Relaxed structures: InBPSb

In InBPSb, every B atom was replaced by Al or Ga. Each began in the structure of InBPSb, and the atoms and the lattice relaxed within its symmetry.

InBPSb (R3m), relaxed in PBE+D3(BJ) (Quantum ESPRESSO):
{"group": "R3m", "cell": {"a": 3.906, "c": 19.629}, "sites": [["B", "3a", 0, 0, 0.9911], ["In", "3a", 0, 0, 0.5049], ["P", "3a", 0, 0, 0.8919], ["Sb", "3a", 0, 0, 0.362]]}

InBPSb (R3m), relaxed in optB88-vdW (SIESTA):
{"group": "R3m", "cell": {"a": 3.983, "c": 19.902}, "sites": [["B", "3a", 0, 0, 0.991], ["In", "3a", 0, 0, 0.5053], ["P", "3a", 0, 0, 0.8915], ["Sb", "3a", 0, 0, 0.3622]]}

InAlPSb (R3m), relaxed in PBE+D3(BJ) (Quantum ESPRESSO):
{"group": "R3m", "cell": {"a": 4.259, "c": 20.74}, "sites": [["Al", "3a", 0, 0, 0.0072], ["In", "3a", 0, 0, 0.4931], ["P", "3a", 0, 0, 0.1207], ["Sb", "3a", 0, 0, 0.629]]}

InGaPSb (R3m), relaxed in PBEsol (VASP):
{"group": "R3m", "cell": {"a": 4.24, "c": 20.742}, "sites": [["Ga", "3a", 0, 0, 0.0071], ["In", "3a", 0, 0, 0.4932], ["P", "3a", 0, 0, 0.1206], ["Sb", "3a", 0, 0, 0.6291]]}

InGaPSb (R3m), relaxed in PBE+D3(BJ) (Quantum ESPRESSO):
{"group": "R3m", "cell": {"a": 4.25, "c": 20.797}, "sites": [["Ga", "3a", 0, 0, 0.0072], ["In", "3a", 0, 0, 0.4931], ["P", "3a", 0, 0, 0.1207], ["Sb", "3a", 0, 0, 0.629]]}

InGaPSb (R3m), relaxed in r2SCAN (VASP):
{"group": "R3m", "cell": {"a": 4.256, "c": 20.83}, "sites": [["Ga", "3a", 0, 0, 0.9929], ["In", "3a", 0, 0, 0.5068], ["P", "3a", 0, 0, 0.8796], ["Sb", "3a", 0, 0, 0.3708]]}

InGaPSb (R3m), relaxed in optB88-vdW (SIESTA):
{"group": "R3m", "cell": {"a": 4.325, "c": 21.133}, "sites": [["Ga", "3a", 0, 0, 0.9932], ["In", "3a", 0, 0, 0.5066], ["P", "3a", 0, 0, 0.8793], ["Sb", "3a", 0, 0, 0.3709]]}
